Relaxed structures: ZrIrCo4

One point defect at a time was put into ZrIrCo4: Ir vacancy; Co-on-Ir antisite. The perfect cell has 24 atoms. Its lattice was held, and the atoms relaxed.

ZrIrCo4 (F-43m), spin-polarized, relaxed in r2SCAN (our DFT code):
{"group": "F-43m", "cell": {"a": 6.762}, "sites": [["Co", "16e", 0.1249, 0.1249, 0.6249], ["Ir", "4c", 0.25, 0.25, 0.25], ["Zr", "4a", 0, 0, 0]]}

ZrIrCo4 (F-43m), spin-polarized, relaxed in TM (VASP):
{"group": "F-43m", "cell": {"a": 6.717}, "sites": [["Co", "16e", 0.1247, 0.1247, 0.6247], ["Ir", "4c", 0.25, 0.25, 0.25], ["Zr", "4a", 0, 0, 0]]}

A neutral Ir vacancy in ZrIrCo4 (F-43m), 24-atom cell, spin-polarized, relaxed in r2SCAN (our DFT code):
{"group": "P-43m", "cell": {"a": 6.762}, "sites": [["Co", "4e", 0.1234, 0.1234, 0.8766], ["Co", "12i", 0.1189, 0.3719, 0.6281], ["Ir", "3d", 0, 0, 0.5], ["Zr", "4e", 0.255, 0.255, 0.255]]}

A neutral Ir vacancy in ZrIrCo4 (F-43m), 24-atom cell, spin-polarized, relaxed in PBEsol (our DFT code):
{"group": "P-43m", "cell": {"a": 6.692}, "sites": [["Co", "4e", 0.1251, 0.1251, 0.8749], ["Co", "12i", 0.121, 0.3718, 0.6282], ["Ir", "3d", 0, 0, 0.5], ["Zr", "4e", 0.2555, 0.2555, 0.2555]]}

A neutral Ir vacancy in ZrIrCo4 (F-43m), 24-atom cell, spin-polarized, relaxed in TM (VASP):
{"group": "P-43m", "cell": {"a": 6.717}, "sites": [["Co", "4e", 0.124, 0.124, 0.876], ["Co", "12i", 0.1166, 0.3707, 0.6293], ["Ir", "3d", 0, 0, 0.5], ["Zr", "4e", 0.2577, 0.2577, 0.2577]]}

A neutral Co-on-Ir antisite in ZrIrCo4 (F-43m), 24-atom cell, spin-polarized, relaxed in r2SCAN (our DFT code):
{"group": "P-43m", "cell": {"a": 6.762}, "sites": [["Co", "1b", 0.5, 0.5, 0.5], ["Co", "4e", 0.125, 0.125, 0.875], ["Co", "12i", 0.1265, 0.3754, 0.6246], ["Ir", "3d", 0, 0, 0.5], ["Zr", "4e", 0.2493, 0.2493, 0.2493]]}

A neutral Co-on-Ir antisite in ZrIrCo4 (F-43m), 24-atom cell, spin-polarized, relaxed in PBEsol (our DFT code):
{"group": "P-43m", "cell": {"a": 6.692}, "sites": [["Co", "1b", 0.5, 0.5, 0.5], ["Co", "4e", 0.1262, 0.1262, 0.8738], ["Co", "12i", 0.1277, 0.3752, 0.6248], ["Ir", "3d", 0, 0, 0.5], ["Zr", "4e", 0.2496, 0.2496, 0.2496]]}

A neutral Co-on-Ir antisite in ZrIrCo4 (F-43m), 24-atom cell, spin-polarized, relaxed in TM (VASP):
{"group": "P-43m", "cell": {"a": 6.717}, "sites": [["Co", "1b", 0.5, 0.5, 0.5], ["Co", "4e", 0.1254, 0.1254, 0.8746], ["Co", "12i", 0.1267, 0.3753, 0.6247], ["Ir", "3d", 0, 0, 0.5], ["Zr", "4e", 0.2497, 0.2497, 0.2497]]}
